Tetragonal CuW8 from first principles

This crystal was modelled from TiW8 (I4/mmm) by replacing Ti by Cu.

Method
The geometry is from r2SCAN (VASP, 500 eV cutoff) under symmetry constraints. Single-point runs followed with all-electron LDA (FLEUR). Values from the machine-learned potential MACE-MPA-0 follow a separate relaxation.

Computing times, on virtual CPUs of a shared Intel Xeon server
Method | k-points | One run
r2SCAN (VASP) | 10×10×10 | not given
r2SCAN (GPAW) | 10×10×10 | 11 min on 8 CPUs
LDA (FLEUR) | 10×10×10 | not given
MACE-MPA-0 | n/a | under 1 s on 1 CPU
One run is the wall time to compute the 9-atom cell from scratch, at fixed geometry with those k-points, plus any analysis of its bands, orbitals and charges, which differs between methods.

The density of states is a broadened average over interpolated bands, and can be 20% or more from the value at the Fermi level itself.

Structure
The crystal is tetragonal (I4/mmm). Its primitive cell in POSCAR format:
CuW8
1.0
0 0 -3.1697
4.7075 -4.7075 -1.5849
-4.7075 -4.7075 1.5849
Cu W
1 8
Direct
0 0 0
0.6663 0 0.3325
0.3337 0 0.6675
0.3337 0.3325 0
0.6663 0.6675 0
0.6693 0.3307 0.6693
0.3307 0.6693 0.3307
0 0.6693 0.6693
0 0.3307 0.3307

Properties
Formation energy (eV/atom): r2SCAN gives 0.211, MACE-MPA-0 gives 0.165
Volume per atom (Å³): r2SCAN gives 15.61, MACE-MPA-0 gives 15.67
Bulk modulus (GPa): MACE-MPA-0 gives 286
Density of states at E_F (states/eV per atom): r2SCAN gives 0.71, LDA gives 0.77

It has no band gap in r2SCAN, and the states at the Fermi level are mainly W d. The tight-binding model GFN1-xTB has no result, as it failed a test of convergence.

Stability
At 0 K, MACE-MPA-0 finds no imaginary vibration in a supercell of 18 atoms. In r2SCAN it is unstable against its elements.